Relaxed structures: TaCu2Zn3

One point defect at a time was put into TaCu2Zn3: Zn vacancy (14-fold site); Cu-on-Ta antisite; Zn-on-Ta antisite. The perfect cell has 24 atoms. Its lattice was held, and the atoms relaxed.

TaCu2Zn3 (P4/mmm), relaxed in r2SCAN (our DFT code):
{"group": "P4/mmm", "cell": {"a": 2.847, "c": 10.014}, "sites": [["Cu", "2g", 0, 0, 0.347], ["Ta", "1a", 0, 0, 0], ["Zn", "1d", 0.5, 0.5, 0.5], ["Zn", "2h", 0.5, 0.5, 0.195]]}

TaCu2Zn3 (P4/mmm), relaxed in PBEsol (our DFT code):
{"group": "P4/mmm", "cell": {"a": 2.828, "c": 10.014}, "sites": [["Cu", "2g", 0, 0, 0.3465], ["Ta", "1a", 0, 0, 0], ["Zn", "1d", 0.5, 0.5, 0.5], ["Zn", "2h", 0.5, 0.5, 0.194]]}

TaCu2Zn3 (P4/mmm), relaxed in GAM (VASP):
{"group": "P4/mmm", "cell": {"a": 2.892, "c": 10.347}, "sites": [["Cu", "2g", 0, 0, 0.3439], ["Ta", "1a", 0, 0, 0], ["Zn", "1d", 0.5, 0.5, 0.5], ["Zn", "2h", 0.5, 0.5, 0.1895]]}

A neutral Zn vacancy (14-fold site) in TaCu2Zn3 (P4/mmm), 24-atom cell, relaxed in r2SCAN (our DFT code):
{"group": "I4/mmm", "cell": {"a": 5.693, "c": 20.027}, "sites": [["Cu", "16m", 0.2411, 0.2411, 0.4267], ["Ta", "8f", 0.25, 0.25, 0.25], ["Zn", "2a", 0, 0, 0], ["Zn", "4c", 0, 0.5, 0], ["Zn", "4e", 0, 0, 0.1499], ["Zn", "4e", 0, 0, 0.3478], ["Zn", "8g", 0, 0.5, 0.1509]]}

A neutral Zn vacancy (14-fold site) in TaCu2Zn3 (P4/mmm), 24-atom cell, relaxed in PBEsol (our DFT code):
{"group": "I4/mmm", "cell": {"a": 5.656, "c": 20.028}, "sites": [["Cu", "16m", 0.2401, 0.2401, 0.4267], ["Ta", "8f", 0.25, 0.25, 0.25], ["Zn", "2a", 0, 0, 0], ["Zn", "4c", 0, 0.5, 0], ["Zn", "4e", 0, 0, 0.1501], ["Zn", "4e", 0, 0, 0.347], ["Zn", "8g", 0, 0.5, 0.1514]]}

A neutral Zn vacancy (14-fold site) in TaCu2Zn3 (P4/mmm), 24-atom cell, relaxed in GAM (VASP):
{"group": "I4/mmm", "cell": {"a": 5.784, "c": 20.694}, "sites": [["Cu", "16m", 0.2419, 0.2419, 0.4244], ["Ta", "8f", 0.25, 0.25, 0.25], ["Zn", "2a", 0, 0, 0], ["Zn", "4c", 0, 0.5, 0], ["Zn", "4e", 0, 0, 0.1533], ["Zn", "4e", 0, 0, 0.3438], ["Zn", "8g", 0, 0.5, 0.1541]]}

A neutral Cu-on-Ta antisite in TaCu2Zn3 (P4/mmm), 24-atom cell, relaxed in r2SCAN (our DFT code):
{"group": "I4/mmm", "cell": {"a": 5.693, "c": 20.027}, "sites": [["Cu", "2a", 0, 0, 0], ["Cu", "4e", 0, 0, 0.1759], ["Cu", "4e", 0, 0, 0.3286], ["Cu", "8g", 0, 0.5, 0.1712], ["Ta", "2b", 0, 0, 0.5], ["Ta", "4c", 0, 0.5, 0], ["Zn", "8f", 0.25, 0.25, 0.25], ["Zn", "16m", 0.2429, 0.2429, 0.0949]]}

A neutral Cu-on-Ta antisite in TaCu2Zn3 (P4/mmm), 24-atom cell, relaxed in PBEsol (our DFT code):
{"group": "I4/mmm", "cell": {"a": 5.656, "c": 20.028}, "sites": [["Cu", "2a", 0, 0, 0], ["Cu", "4e", 0, 0, 0.1753], ["Cu", "4e", 0, 0, 0.3286], ["Cu", "8g", 0, 0.5, 0.171], ["Ta", "2b", 0, 0, 0.5], ["Ta", "4c", 0, 0.5, 0], ["Zn", "8f", 0.25, 0.25, 0.25], ["Zn", "16m", 0.2432, 0.2432, 0.0945]]}

A neutral Cu-on-Ta antisite in TaCu2Zn3 (P4/mmm), 24-atom cell, relaxed in GAM (VASP):
{"group": "I4/mmm", "cell": {"a": 5.784, "c": 20.694}, "sites": [["Cu", "2a", 0, 0, 0], ["Cu", "4e", 0, 0, 0.1735], ["Cu", "4e", 0, 0, 0.3297], ["Cu", "8g", 0, 0.5, 0.1699], ["Ta", "2b", 0, 0, 0.5], ["Ta", "4c", 0, 0.5, 0], ["Zn", "8f", 0.25, 0.25, 0.25], ["Zn", "16m", 0.2454, 0.2454, 0.0926]]}

A neutral Zn-on-Ta antisite in TaCu2Zn3 (P4/mmm), 24-atom cell, relaxed in r2SCAN (our DFT code):
{"group": "I4/mmm", "cell": {"a": 5.693, "c": 20.027}, "sites": [["Cu", "4e", 0, 0, 0.1758], ["Cu", "4e", 0, 0, 0.3267], ["Cu", "8g", 0, 0.5, 0.1714], ["Ta", "2b", 0, 0, 0.5], ["Ta", "4c", 0, 0.5, 0], ["Zn", "2a", 0, 0, 0], ["Zn", "8f", 0.25, 0.25, 0.25], ["Zn", "16m", 0.2465, 0.2465, 0.0963]]}

A neutral Zn-on-Ta antisite in TaCu2Zn3 (P4/mmm), 24-atom cell, relaxed in PBEsol (our DFT code):
{"group": "I4/mmm", "cell": {"a": 5.656, "c": 20.028}, "sites": [["Cu", "4e", 0, 0, 0.1752], ["Cu", "4e", 0, 0, 0.3267], ["Cu", "8g", 0, 0.5, 0.1713], ["Ta", "2b", 0, 0, 0.5], ["Ta", "4c", 0, 0.5, 0], ["Zn", "2a", 0, 0, 0], ["Zn", "8f", 0.25, 0.25, 0.25], ["Zn", "16m", 0.2467, 0.2467, 0.0959]]}

A neutral Zn-on-Ta antisite in TaCu2Zn3 (P4/mmm), 24-atom cell, relaxed in GAM (VASP):
{"group": "I4/mmm", "cell": {"a": 5.784, "c": 20.694}, "sites": [["Cu", "4e", 0, 0, 0.1737], ["Cu", "4e", 0, 0, 0.3279], ["Cu", "8g", 0, 0.5, 0.1704], ["Ta", "2b", 0, 0, 0.5], ["Ta", "4c", 0, 0.5, 0], ["Zn", "2a", 0, 0, 0], ["Zn", "8f", 0.25, 0.25, 0.25], ["Zn", "16m", 0.248, 0.248, 0.094]]}
